In8Se (I4/mmm)

The starting structure is a calculated one from the Alexandria database (agm003267070).

Method
Our DFT code relaxed the cell in r2SCAN, with our DFT code's soft PAW datasets, plane waves to 500 eV, Gaussian smearing of 0.1 eV. A copy was also relaxed with PBEsol (our DFT code) and the machine-learned potential PET-OMAD-S.

Computing times, on virtual CPUs of a shared Intel Xeon server
Method | k-points | One run
r2SCAN (our DFT code) | 9×9×9 | 2 min on 4 CPUs
r2SCAN (VASP) | 9×9×9 | not given
PBEsol (our DFT code) | 9×9×9 | 2.2 min on 2 CPUs
r2SCAN+SOC (our DFT code) | 9×9×9 | 5.7 min on 4 CPUs
HSE06 (our DFT code) | 9×9×9 | 3.9 min on 16 CPUs
PET-OMAD-S | n/a | under 1 s on 1 CPU
One run is the wall time to compute the 9-atom cell from scratch, at fixed geometry with those k-points, plus any analysis of its bands, orbitals and charges, which differs between methods.

The density of states is a broadened average over interpolated bands, and can be 20% or more from the value at the Fermi level itself.

Structure
The crystal is tetragonal (I4/mmm). Its primitive cell in fractional coordinates:
a, b, c = 3.582, 8.349, 8.349 Å; α, β, γ = 92.64°, 102.39°, 77.61°
Se 0 0 0
In 0.6538 0 0.3076
In 0.3462 0 0.6924
In 0.3462 0.3076 0
In 0.6538 0.6924 0
In 0.6656 0.3344 0.6656
In 0.3344 0.6656 0.3344
In 0 0.6656 0.6656
In 0 0.3344 0.3344

Properties
Property | Method and value
Formation energy (eV/atom) | r2SCAN gives −0.052, PBEsol gives −0.047, PET-OMAD-S gives −0.043
Volume per atom (Å³) | r2SCAN gives 26.47, PBEsol gives 25.42, PET-OMAD-S gives 25.40
Density of states at E_F (states/eV per atom) | r2SCAN gives 0.44, PBEsol gives 0.46
Highest phonon at Γ (cm⁻¹) | PBEsol gives 101, PET-OMAD-S gives 103

It has no band gap in r2SCAN, and the states at the Fermi level are mainly In p and In s. It has none in HSE06 either.

Stability
At 0 K, PBEsol finds it unstable against strain.